Relaxed structures: Ge3Si2C

Biaxial strain was applied to Ge3Si2C in the (10-10) plane. Positive strain is tensile. Indices refer to the conventional cell of the ordered crystal (P3m1). The atoms and the rest of the lattice relaxed, so that the only stress is the imposed one.

Ge3Si2C (P3m1), relaxed in LDA (GPAW):
{"group": "P3m1", "cell": {"a": 3.683, "c": 9.073}, "sites": [["C", "1b", "1/3", "2/3", 0.0745], ["Ge", "1a", 0, 0, 0.5006], ["Ge", "1a", 0, 0, 0.7663], ["Ge", "1c", "2/3", "1/3", 0.1391], ["Si", "1b", "1/3", "2/3", 0.8676], ["Si", "1c", "2/3", "1/3", 0.402]]}

Ge3Si2C (P3m1), relaxed in HSE06 (our DFT code):
{"group": "P3m1", "cell": {"a": 3.711, "c": 9.121}, "sites": [["C", "1b", "1/3", "2/3", 0.0734], ["Ge", "1a", 0, 0, 0.5003], ["Ge", "1a", 0, 0, 0.767], ["Ge", "1c", "2/3", "1/3", 0.1399], ["Si", "1b", "1/3", "2/3", 0.8662], ["Si", "1c", "2/3", "1/3", 0.4032]]}

Ge3Si2C (P3m1), relaxed in HISS (our DFT code):
{"group": "P3m1", "cell": {"a": 3.687, "c": 9.064}, "sites": [["C", "1b", "1/3", "2/3", 0.0733], ["Ge", "1a", 0, 0, 0.5004], ["Ge", "1a", 0, 0, 0.7668], ["Ge", "1c", "2/3", "1/3", 0.1403], ["Si", "1b", "1/3", "2/3", 0.8655], ["Si", "1c", "2/3", "1/3", 0.4036]]}

Ge3Si2C (P3m1), -1% biaxial strain in the (10-10) plane, relaxed in r2SCAN (our DFT code):
{"group": "Cm", "cell": {"a": 6.478, "b": 3.68, "c": 9.021, "beta": 90.18}, "sites": [["C", "2a", 0.3328, 0, 0.0738], ["Ge", "2a", 0.0013, 0, 0.7669], ["Ge", "2a", 0.1674, 0.5, 0.1402], ["Ge", "2a", 0.4987, 0.5, 0.4997], ["Si", "2a", 0.167, 0.5, 0.404], ["Si", "2a", 0.3328, 0, 0.8653]]}

Ge3Si2C (P3m1), -1% biaxial strain in the (10-10) plane, relaxed in PBEsol (our DFT code):
{"group": "Cm", "cell": {"a": 6.462, "b": 3.669, "c": 9.03, "beta": 90.2}, "sites": [["C", "2a", 0.3329, 0, 0.075], ["Ge", "2a", 0.0018, 0, 0.7666], ["Ge", "2a", 0.1672, 0.5, 0.1389], ["Ge", "2a", 0.4983, 0.5, 0.5], ["Si", "2a", 0.1667, 0.5, 0.4026], ["Si", "2a", 0.3331, 0, 0.8669]]}

Ge3Si2C (P3m1), -1% biaxial strain in the (10-10) plane, relaxed in LDA (GPAW):
{"group": "Cm", "cell": {"a": 6.424, "b": 3.646, "c": 8.983, "beta": 90.21}, "sites": [["C", "2a", 0.333, 0, 0.0752], ["Ge", "2a", 0.0018, 0, 0.7664], ["Ge", "2a", 0.1671, 0.5, 0.1389], ["Ge", "2a", 0.4983, 0.5, 0.5001], ["Si", "2a", 0.1668, 0.5, 0.4022], ["Si", "2a", 0.3331, 0, 0.8671]]}

Ge3Si2C (P3m1), -1% biaxial strain in the (10-10) plane, relaxed in SG4 (VASP):
{"group": "Cm", "cell": {"a": 6.438, "b": 3.653, "c": 9.015, "beta": 90.21}, "sites": [["C", "2a", 0.3331, 0, 0.0756], ["Ge", "2a", 0.0023, 0, 0.7665], ["Ge", "2a", 0.1672, 0.5, 0.1384], ["Ge", "2a", 0.4977, 0.5, 0.5001], ["Si", "2a", 0.1663, 0.5, 0.4019], ["Si", "2a", 0.3334, 0, 0.8676]]}

Ge3Si2C (P3m1), -1% biaxial strain in the (10-10) plane, relaxed in HSE06 (our DFT code):
{"group": "Cm", "cell": {"a": 6.464, "b": 3.673, "c": 9.029, "beta": 90.18}, "sites": [["C", "2a", 0.3329, 0, 0.0742], ["Ge", "2a", 0.0014, 0, 0.767], ["Ge", "2a", 0.1674, 0.5, 0.1397], ["Ge", "2a", 0.4986, 0.5, 0.4999], ["Si", "2a", 0.1668, 0.5, 0.4034], ["Si", "2a", 0.3329, 0, 0.8658]]}

Ge3Si2C (P3m1), -1% biaxial strain in the (10-10) plane, relaxed in HISS (our DFT code):
{"group": "Cm", "cell": {"a": 6.42, "b": 3.65, "c": 8.973, "beta": 90.17}, "sites": [["C", "2a", 0.3329, 0, 0.074], ["Ge", "2a", 0.0011, 0, 0.7668], ["Ge", "2a", 0.1675, 0.5, 0.1402], ["Ge", "2a", 0.4987, 0.5, 0.5], ["Si", "2a", 0.1669, 0.5, 0.4037], ["Si", "2a", 0.3329, 0, 0.8652]]}

Ge3Si2C (P3m1), -0.5% biaxial strain in the (10-10) plane, relaxed in r2SCAN (our DFT code):
{"group": "Cm", "cell": {"a": 6.458, "b": 3.699, "c": 9.067, "beta": 90.09}, "sites": [["C", "2a", 0.333, 0, 0.0735], ["Ge", "2a", 0.0007, 0, 0.7669], ["Ge", "2a", 0.167, 0.5, 0.1403], ["Ge", "2a", 0.4994, 0.5, 0.5], ["Si", "2a", 0.1668, 0.5, 0.4039], ["Si", "2a", 0.3331, 0, 0.8655]]}

Ge3Si2C (P3m1), -0.5% biaxial strain in the (10-10) plane, relaxed in PBEsol (our DFT code):
{"group": "Cm", "cell": {"a": 6.441, "b": 3.688, "c": 9.075, "beta": 90.1}, "sites": [["C", "2a", 0.3331, 0, 0.0746], ["Ge", "2a", 0.0008, 0, 0.7666], ["Ge", "2a", 0.1669, 0.5, 0.139], ["Ge", "2a", 0.4992, 0.5, 0.5002], ["Si", "2a", 0.1667, 0.5, 0.4025], ["Si", "2a", 0.3331, 0, 0.8671]]}

Ge3Si2C (P3m1), -0.5% biaxial strain in the (10-10) plane, relaxed in LDA (GPAW):
{"group": "Cm", "cell": {"a": 6.402, "b": 3.665, "c": 9.028, "beta": 90.11}, "sites": [["C", "2a", 0.3332, 0, 0.0748], ["Ge", "2a", 0.0008, 0, 0.7663], ["Ge", "2a", 0.1669, 0.5, 0.139], ["Ge", "2a", 0.4992, 0.5, 0.5003], ["Si", "2a", 0.1667, 0.5, 0.4021], ["Si", "2a", 0.3332, 0, 0.8673]]}

Ge3Si2C (P3m1), -0.5% biaxial strain in the (10-10) plane, relaxed in SG4 (VASP):
{"group": "Cm", "cell": {"a": 6.415, "b": 3.672, "c": 9.061, "beta": 90.11}, "sites": [["C", "2a", 0.3332, 0, 0.0753], ["Ge", "2a", 0.0011, 0, 0.7664], ["Ge", "2a", 0.167, 0.5, 0.1384], ["Ge", "2a", 0.4989, 0.5, 0.5003], ["Si", "2a", 0.1665, 0.5, 0.4017], ["Si", "2a", 0.3333, 0, 0.8678]]}

Ge3Si2C (P3m1), -0.5% biaxial strain in the (10-10) plane, relaxed in HSE06 (our DFT code):
{"group": "Cm", "cell": {"a": 6.445, "b": 3.692, "c": 9.075, "beta": 90.09}, "sites": [["C", "2a", 0.3331, 0, 0.0738], ["Ge", "2a", 0.0006, 0, 0.767], ["Ge", "2a", 0.1671, 0.5, 0.1398], ["Ge", "2a", 0.4993, 0.5, 0.5001], ["Si", "2a", 0.1668, 0.5, 0.4033], ["Si", "2a", 0.3331, 0, 0.866]]}

Ge3Si2C (P3m1), -0.5% biaxial strain in the (10-10) plane, relaxed in HISS (our DFT code):
{"group": "Cm", "cell": {"a": 6.403, "b": 3.669, "c": 9.019, "beta": 90.08}, "sites": [["C", "2a", 0.3331, 0, 0.0737], ["Ge", "2a", 0.0005, 0, 0.7668], ["Ge", "2a", 0.1671, 0.5, 0.1403], ["Ge", "2a", 0.4994, 0.5, 0.5002], ["Si", "2a", 0.1668, 0.5, 0.4037], ["Si", "2a", 0.3331, 0, 0.8654]]}

Ge3Si2C (P3m1), +0.5% biaxial strain in the (10-10) plane, relaxed in r2SCAN (our DFT code):
{"group": "Cm", "cell": {"a": 6.421, "b": 3.736, "c": 9.158, "beta": 90.09}, "sites": [["C", "2a", 0.1664, 0.5, 0.0727], ["Ge", "2a", 0.0006, 0, 0.7669], ["Ge", "2a", 0.3337, 0, 0.1403], ["Ge", "2a", 0.4994, 0.5, 0.5003], ["Si", "2a", 0.1664, 0.5, 0.8659], ["Si", "2a", 0.3336, 0, 0.4038]]}

Ge3Si2C (P3m1), +0.5% biaxial strain in the (10-10) plane, relaxed in PBEsol (our DFT code):
{"group": "Cm", "cell": {"a": 6.398, "b": 3.725, "c": 9.166, "beta": 90.1}, "sites": [["C", "2a", 0.1665, 0.5, 0.0739], ["Ge", "2a", 0.0008, 0, 0.7666], ["Ge", "2a", 0.3336, 0, 0.1391], ["Ge", "2a", 0.4993, 0.5, 0.5006], ["Si", "2a", 0.1664, 0.5, 0.8676], ["Si", "2a", 0.3335, 0, 0.4023]]}

Ge3Si2C (P3m1), +0.5% biaxial strain in the (10-10) plane, relaxed in LDA (GPAW):
{"group": "Cm", "cell": {"a": 6.358, "b": 3.702, "c": 9.119, "beta": 90.11}, "sites": [["C", "2a", 0.1665, 0.5, 0.0741], ["Ge", "2a", 0.0008, 0, 0.7663], ["Ge", "2a", 0.3335, 0, 0.1391], ["Ge", "2a", 0.4993, 0.5, 0.5008], ["Si", "2a", 0.1665, 0.5, 0.8678], ["Si", "2a", 0.3335, 0, 0.4019]]}

Ge3Si2C (P3m1), +0.5% biaxial strain in the (10-10) plane, relaxed in SG4 (VASP):
{"group": "Cm", "cell": {"a": 6.369, "b": 3.709, "c": 9.152, "beta": 90.11}, "sites": [["C", "2a", 0.1666, 0.5, 0.0745], ["Ge", "2a", 0.001, 0, 0.7663], ["Ge", "2a", 0.3335, 0, 0.1385], ["Ge", "2a", 0.4991, 0.5, 0.5008], ["Si", "2a", 0.1665, 0.5, 0.8683], ["Si", "2a", 0.3333, 0, 0.4015]]}

Ge3Si2C (P3m1), +0.5% biaxial strain in the (10-10) plane, relaxed in HSE06 (our DFT code):
{"group": "Cm", "cell": {"a": 6.409, "b": 3.729, "c": 9.166, "beta": 90.09}, "sites": [["C", "2a", 0.1665, 0.5, 0.0731], ["Ge", "2a", 0.0006, 0, 0.767], ["Ge", "2a", 0.3337, 0, 0.1399], ["Ge", "2a", 0.4994, 0.5, 0.5005], ["Si", "2a", 0.1663, 0.5, 0.8664], ["Si", "2a", 0.3335, 0, 0.4032]]}

Ge3Si2C (P3m1), +0.5% biaxial strain in the (10-10) plane, relaxed in HISS (our DFT code):
{"group": "Cm", "cell": {"a": 6.369, "b": 3.705, "c": 9.109, "beta": 90.08}, "sites": [["C", "2a", 0.1664, 0.5, 0.0729], ["Ge", "2a", 0.0005, 0, 0.7669], ["Ge", "2a", 0.3337, 0, 0.1404], ["Ge", "2a", 0.4995, 0.5, 0.5006], ["Si", "2a", 0.1664, 0.5, 0.8657], ["Si", "2a", 0.3335, 0, 0.4036]]}

Ge3Si2C (P3m1), +1% biaxial strain in the (10-10) plane, relaxed in r2SCAN (our DFT code):
{"group": "Cm", "cell": {"a": 6.404, "b": 3.755, "c": 9.204, "beta": 90.17}, "sites": [["C", "2a", 0.1661, 0.5, 0.0723], ["Ge", "2a", 0.0011, 0, 0.767], ["Ge", "2a", 0.334, 0, 0.1403], ["Ge", "2a", 0.499, 0.5, 0.5005], ["Si", "2a", 0.166, 0.5, 0.8661], ["Si", "2a", 0.3338, 0, 0.4037]]}

Ge3Si2C (P3m1), +1% biaxial strain in the (10-10) plane, relaxed in PBEsol (our DFT code):
{"group": "Cm", "cell": {"a": 6.378, "b": 3.743, "c": 9.212, "beta": 90.21}, "sites": [["C", "2a", 0.1663, 0.5, 0.0735], ["Ge", "2a", 0.0015, 0, 0.7666], ["Ge", "2a", 0.3337, 0, 0.1391], ["Ge", "2a", 0.4987, 0.5, 0.5008], ["Si", "2a", 0.1661, 0.5, 0.8678], ["Si", "2a", 0.3337, 0, 0.4022]]}

Ge3Si2C (P3m1), +1% biaxial strain in the (10-10) plane, relaxed in LDA (GPAW):
{"group": "Cm", "cell": {"a": 6.338, "b": 3.72, "c": 9.164, "beta": 90.21}, "sites": [["C", "2a", 0.3337, 0, 0.9263], ["Ge", "2a", 0.0013, 0, 0.499], ["Ge", "2a", 0.1664, 0.5, 0.8609], ["Ge", "2a", 0.4985, 0.5, 0.2337], ["Si", "2a", 0.1663, 0.5, 0.5982], ["Si", "2a", 0.3338, 0, 0.1319]]}

Ge3Si2C (P3m1), +1% biaxial strain in the (10-10) plane, relaxed in SG4 (VASP):
{"group": "Cm", "cell": {"a": 6.347, "b": 3.727, "c": 9.197, "beta": 90.22}, "sites": [["C", "2a", 0.3335, 0, 0.9258], ["Ge", "2a", 0.0017, 0, 0.499], ["Ge", "2a", 0.1663, 0.5, 0.8615], ["Ge", "2a", 0.4982, 0.5, 0.2337], ["Si", "2a", 0.1665, 0.5, 0.5986], ["Si", "2a", 0.3337, 0, 0.1314]]}

Ge3Si2C (P3m1), +1% biaxial strain in the (10-10) plane, relaxed in HSE06 (our DFT code):
{"group": "Cm", "cell": {"a": 6.392, "b": 3.748, "c": 9.212, "beta": 90.17}, "sites": [["C", "2a", 0.3338, 0, 0.9273], ["Ge", "2a", 0.0011, 0, 0.4994], ["Ge", "2a", 0.1659, 0.5, 0.8601], ["Ge", "2a", 0.499, 0.5, 0.2329], ["Si", "2a", 0.1662, 0.5, 0.5969], ["Si", "2a", 0.334, 0, 0.1335]]}

Ge3Si2C (P3m1), +1% biaxial strain in the (10-10) plane, relaxed in HISS (our DFT code):
{"group": "Cm", "cell": {"a": 6.354, "b": 3.724, "c": 9.155, "beta": 90.16}, "sites": [["C", "2a", 0.1662, 0.5, 0.0726], ["Ge", "2a", 0.0009, 0, 0.7669], ["Ge", "2a", 0.3341, 0, 0.1404], ["Ge", "2a", 0.499, 0.5, 0.5008], ["Si", "2a", 0.166, 0.5, 0.8659], ["Si", "2a", 0.3338, 0, 0.4035]]}

Ge3Si2C (P3m1), +1% biaxial strain in the (10-10) plane, other dimensions held, relaxed in r2SCAN (our DFT code):
{"group": "Cm", "cell": {"a": 6.439, "b": 3.755, "c": 9.204, "beta": 90.0}, "sites": [["C", "2a", 0.1661, 0.5, 0.0722], ["Ge", "2a", 0.001, 0, 0.7672], ["Ge", "2a", 0.3337, 0, 0.1403], ["Ge", "2a", 0.4992, 0.5, 0.5003], ["Si", "2a", 0.1664, 0.5, 0.866], ["Si", "2a", 0.3336, 0, 0.4039]]}

Ge3Si2C (P3m1), +1% biaxial strain in the (10-10) plane, other dimensions held, relaxed in PBEsol (our DFT code):
{"group": "Cm", "cell": {"a": 6.419, "b": 3.743, "c": 9.212, "beta": 90.0}, "sites": [["C", "2a", 0.1663, 0.5, 0.0734], ["Ge", "2a", 0.0012, 0, 0.7668], ["Ge", "2a", 0.3335, 0, 0.1391], ["Ge", "2a", 0.499, 0.5, 0.5006], ["Si", "2a", 0.1665, 0.5, 0.8676], ["Si", "2a", 0.3335, 0, 0.4025]]}

Ge3Si2C (P3m1), +1% biaxial strain in the (10-10) plane, other dimensions held, relaxed in LDA (GPAW):
{"group": "Cm", "cell": {"a": 6.38, "b": 3.72, "c": 9.164, "beta": 90.0}, "sites": [["C", "2a", 0.3337, 0, 0.9264], ["Ge", "2a", 0.001, 0, 0.4992], ["Ge", "2a", 0.1665, 0.5, 0.8609], ["Ge", "2a", 0.4988, 0.5, 0.2335], ["Si", "2a", 0.1665, 0.5, 0.5978], ["Si", "2a", 0.3335, 0, 0.1322]]}

Ge3Si2C (P3m1), +1% biaxial strain in the (10-10) plane, other dimensions held, relaxed in SG4 (VASP):
{"group": "Cm", "cell": {"a": 6.392, "b": 3.727, "c": 9.197, "beta": 90.0}, "sites": [["C", "2a", 0.3336, 0, 0.926], ["Ge", "2a", 0.0013, 0, 0.4992], ["Ge", "2a", 0.1665, 0.5, 0.8614], ["Ge", "2a", 0.4985, 0.5, 0.2334], ["Si", "2a", 0.1667, 0.5, 0.5983], ["Si", "2a", 0.3333, 0, 0.1317]]}

Ge3Si2C (P3m1), +1% biaxial strain in the (10-10) plane, other dimensions held, relaxed in HSE06 (our DFT code):
{"group": "Cm", "cell": {"a": 6.427, "b": 3.748, "c": 9.212, "beta": 90.0}, "sites": [["C", "2a", 0.3337, 0, 0.9274], ["Ge", "2a", 0.0009, 0, 0.4995], ["Ge", "2a", 0.1662, 0.5, 0.8601], ["Ge", "2a", 0.4991, 0.5, 0.2327], ["Si", "2a", 0.1664, 0.5, 0.5966], ["Si", "2a", 0.3337, 0, 0.1336]]}

Ge3Si2C (P3m1), +1% biaxial strain in the (10-10) plane, other dimensions held, relaxed in HISS (our DFT code):
{"group": "Cm", "cell": {"a": 6.386, "b": 3.724, "c": 9.155, "beta": 90.0}, "sites": [["C", "2a", 0.1662, 0.5, 0.0725], ["Ge", "2a", 0.0008, 0, 0.7671], ["Ge", "2a", 0.3338, 0, 0.1404], ["Ge", "2a", 0.4992, 0.5, 0.5006], ["Si", "2a", 0.1663, 0.5, 0.8658], ["Si", "2a", 0.3336, 0, 0.4037]]}
